Computed properties of CsK2F3 (P-3m1)

CsK2F3 was built from CsK2Br3 (P-3m1) by replacing Br by F.

Structure relaxed by HSE06 in the program VASP. Relaxed separately: r2SCAN (VASP).

Computing times, on virtual CPUs of a shared Intel Xeon server
Method | k-points | One run
HSE06 (VASP) | 4×4×2 | not given
r2SCAN (VASP) | 8×8×3 | not given
r2SCAN+D3(BJ) (GPAW) | 8×8×3 | 2.2 min on 2 CPUs
DD-RSH-CAM (VASP) | 4×4×2 | not given
One run is the wall time to compute the 6-atom cell from scratch, at fixed geometry with those k-points, plus any analysis of its bands, orbitals and charges, which differs between methods. One run of DD-RSH-CAM (VASP) leaves out the run for its permittivity. Semilocal runs correct the energies, forces and stresses of HSE06 (VASP) for a coarse k-mesh, and a single run's time leaves them out.

For the thermal conductivity, force constants were fitted to randomly displaced supercells, with k-meshes of their own, for the phonons' Boltzmann equation with three-phonon, four-phonon and isotope scattering. The crystal is perfect, ordered and at its 0 K volume, and conduction and scattering by electrons are left out. With r2SCAN or PBEsol, half of about 90 measured crystals came within a fifth and nine in ten within a factor of 2, not counting the softest and most anharmonic, for which no value is given. Heat that tunnels between modes is added, by Wigner's formula. Where no program gave Born charges under r2SCAN, PBEsol's were used, which in eleven tests changed a value by up to 4%. Where vibrations are sensitive to thermal motion, as here, PBEsol has typically come out a sixth too low. A random alloy can conduct several times less than an ordered one, and tens of times less if its masses differ widely. The HSE06 k-mesh is coarse, which can put its gap about 0.05 eV off.

data_CsK2F3
_symmetry_space_group_name_H-M 'P-3m1'
_symmetry_Int_Tables_number 164
_cell_length_a 3.952
_cell_length_b 3.952
_cell_length_c 9.759
_cell_angle_alpha 90
_cell_angle_beta 90
_cell_angle_gamma 120
loop_
_atom_site_label
_atom_site_fract_x
_atom_site_fract_y
_atom_site_fract_z
K1 0.3333 0.6667 0.3466
F1 0 0 0.5
F2 0.6667 0.3333 0.1929
Cs1 0 0 0

Band gap (eV): HSE06 gives 7.75, r2SCAN gives 6.64
Formation energy (eV/atom): HSE06 gives −2.755, r2SCAN gives −2.902
Volume per atom (Å³): HSE06 gives 22.00, r2SCAN gives 21.37
Mean lattice thermal conductivity at 300 K (W/(m K)): r2SCAN gives 1.54

In HSE06 the gap is nearly direct; the valence edge is mainly F p; the conduction edge is mainly Cs s, K s and F s. The hybrid DD-RSH-CAM in the program VASP disagrees on the band gap, giving 11.59 eV.

At 0 K, HSE06 finds no imaginary vibration at the zone centre.